Relaxed structures: TaNbMoRh

In TaNbMoRh, one Rh atom in 8 was replaced by Ag, Ir or Au. All runs used one cell of 32 atoms, in which the atoms and the lattice relaxed.

TaNbMoRh (F-43m), relaxed in r2SCAN+D3(BJ):
{"group": "F-43m", "cell": {"a": 6.352}, "sites": [["Mo", "4d", 0.25, 0.25, 0.75], ["Nb", "4b", 0, 0, 0.5], ["Rh", "4c", 0.25, 0.25, 0.25], ["Ta", "4a", 0, 0, 0]]}

Ag substituting for Rh in TaNbMoRh (F-43m), 1 in 8, relaxed in r2SCAN:
{"group": "F-43m", "cell": {"a": 12.791}, "sites": [["Ag", "4a", 0, 0, 0], ["Mo", "4c", 0.25, 0.25, 0.25], ["Mo", "4d", 0.25, 0.25, 0.75], ["Mo", "24f", 0, 0, 0.25], ["Nb", "16e", 0.1247, 0.1247, 0.3753], ["Nb", "16e", 0.1263, 0.1263, 0.8737], ["Rh", "4b", 0, 0, 0.5], ["Rh", "24g", 0.0008, 0.25, 0.75], ["Ta", "16e", 0.1244, 0.1244, 0.6244], ["Ta", "16e", 0.1269, 0.1269, 0.1269]]}

Ag substituting for Rh in TaNbMoRh (F-43m), 1 in 8, relaxed in PBEsol:
{"group": "F-43m", "cell": {"a": 12.71}, "sites": [["Ag", "4a", 0, 0, 0], ["Mo", "4c", 0.25, 0.25, 0.25], ["Mo", "4d", 0.25, 0.25, 0.75], ["Mo", "24f", 0, 0, 0.2498], ["Nb", "16e", 0.1245, 0.1245, 0.3755], ["Nb", "16e", 0.1265, 0.1265, 0.8735], ["Rh", "4b", 0, 0, 0.5], ["Rh", "24g", 0.0005, 0.25, 0.75], ["Ta", "16e", 0.1244, 0.1244, 0.6244], ["Ta", "16e", 0.1269, 0.1269, 0.1269]]}

Ag substituting for Rh in TaNbMoRh (F-43m), 1 in 8, relaxed in r2SCAN+D3(BJ):
{"group": "F-43m", "cell": {"a": 12.732}, "sites": [["Ag", "4a", 0, 0, 0], ["Mo", "4c", 0.25, 0.25, 0.25], ["Mo", "4d", 0.25, 0.25, 0.75], ["Mo", "24f", 0, 0, 0.25], ["Nb", "16e", 0.1248, 0.1248, 0.3752], ["Nb", "16e", 0.1262, 0.1262, 0.8738], ["Rh", "4b", 0, 0, 0.5], ["Rh", "24g", 0.001, 0.25, 0.75], ["Ta", "16e", 0.1244, 0.1244, 0.6244], ["Ta", "16e", 0.1268, 0.1268, 0.1268]]}

Ir substituting for Rh in TaNbMoRh (F-43m), 1 in 8, relaxed in r2SCAN:
{"group": "F-43m", "cell": {"a": 12.764}, "sites": [["Ir", "4a", 0, 0, 0], ["Mo", "4c", 0.25, 0.25, 0.25], ["Mo", "4d", 0.25, 0.25, 0.75], ["Mo", "24f", 0, 0, 0.2499], ["Nb", "16e", 0.1251, 0.1251, 0.3749], ["Nb", "16e", 0.1251, 0.1251, 0.8749], ["Rh", "4b", 0, 0, 0.5], ["Rh", "24g", 0, 0.25, 0.25], ["Ta", "16e", 0.125, 0.125, 0.125], ["Ta", "16e", 0.1251, 0.1251, 0.6251]]}

Ir substituting for Rh in TaNbMoRh (F-43m), 1 in 8, relaxed in PBEsol:
{"group": "F-43m", "cell": {"a": 12.685}, "sites": [["Ir", "4a", 0, 0, 0], ["Mo", "4c", 0.25, 0.25, 0.25], ["Mo", "4d", 0.25, 0.25, 0.75], ["Mo", "24f", 0, 0, 0.2499], ["Nb", "16e", 0.1251, 0.1251, 0.3749], ["Nb", "16e", 0.1251, 0.1251, 0.8749], ["Rh", "4b", 0, 0, 0.5], ["Rh", "24g", 0, 0.25, 0.25], ["Ta", "16e", 0.125, 0.125, 0.125], ["Ta", "16e", 0.125, 0.125, 0.625]]}

Ir substituting for Rh in TaNbMoRh (F-43m), 1 in 8, relaxed in r2SCAN+D3(BJ):
{"group": "F-43m", "cell": {"a": 12.706}, "sites": [["Ir", "4a", 0, 0, 0], ["Mo", "4c", 0.25, 0.25, 0.25], ["Mo", "4d", 0.25, 0.25, 0.75], ["Mo", "24f", 0, 0, 0.2499], ["Nb", "16e", 0.1251, 0.1251, 0.3749], ["Nb", "16e", 0.1251, 0.1251, 0.8749], ["Rh", "4b", 0, 0, 0.5], ["Rh", "24g", 0, 0.25, 0.25], ["Ta", "16e", 0.125, 0.125, 0.125], ["Ta", "16e", 0.1251, 0.1251, 0.6251]]}

Au substituting for Rh in TaNbMoRh (F-43m), 1 in 8, relaxed in r2SCAN:
{"group": "F-43m", "cell": {"a": 12.794}, "sites": [["Au", "4a", 0, 0, 0], ["Mo", "4c", 0.25, 0.25, 0.25], ["Mo", "4d", 0.25, 0.25, 0.75], ["Mo", "24f", 0, 0, 0.2497], ["Nb", "16e", 0.1245, 0.1245, 0.3755], ["Nb", "16e", 0.1269, 0.1269, 0.8731], ["Rh", "4b", 0, 0, 0.5], ["Rh", "24g", 0.0001, 0.25, 0.75], ["Ta", "16e", 0.1246, 0.1246, 0.6246], ["Ta", "16e", 0.127, 0.127, 0.127]]}

Au substituting for Rh in TaNbMoRh (F-43m), 1 in 8, relaxed in PBEsol:
{"group": "F-43m", "cell": {"a": 12.713}, "sites": [["Au", "4a", 0, 0, 0], ["Mo", "4c", 0.25, 0.25, 0.25], ["Mo", "4d", 0.25, 0.25, 0.75], ["Mo", "24f", 0, 0, 0.2495], ["Nb", "16e", 0.1243, 0.1243, 0.3757], ["Nb", "16e", 0.1271, 0.1271, 0.8729], ["Rh", "4b", 0, 0, 0.5], ["Rh", "24g", 0.0001, 0.25, 0.25], ["Ta", "16e", 0.1246, 0.1246, 0.6246], ["Ta", "16e", 0.1271, 0.1271, 0.1271]]}

Au substituting for Rh in TaNbMoRh (F-43m), 1 in 8, relaxed in r2SCAN+D3(BJ):
{"group": "F-43m", "cell": {"a": 12.735}, "sites": [["Au", "4a", 0, 0, 0], ["Mo", "4c", 0.25, 0.25, 0.25], ["Mo", "4d", 0.25, 0.25, 0.75], ["Mo", "24f", 0, 0, 0.2496], ["Nb", "16e", 0.1245, 0.1245, 0.3755], ["Nb", "16e", 0.1269, 0.1269, 0.8731], ["Rh", "4b", 0, 0, 0.5], ["Rh", "24g", 0.0002, 0.25, 0.75], ["Ta", "16e", 0.1246, 0.1246, 0.6246], ["Ta", "16e", 0.127, 0.127, 0.127]]}
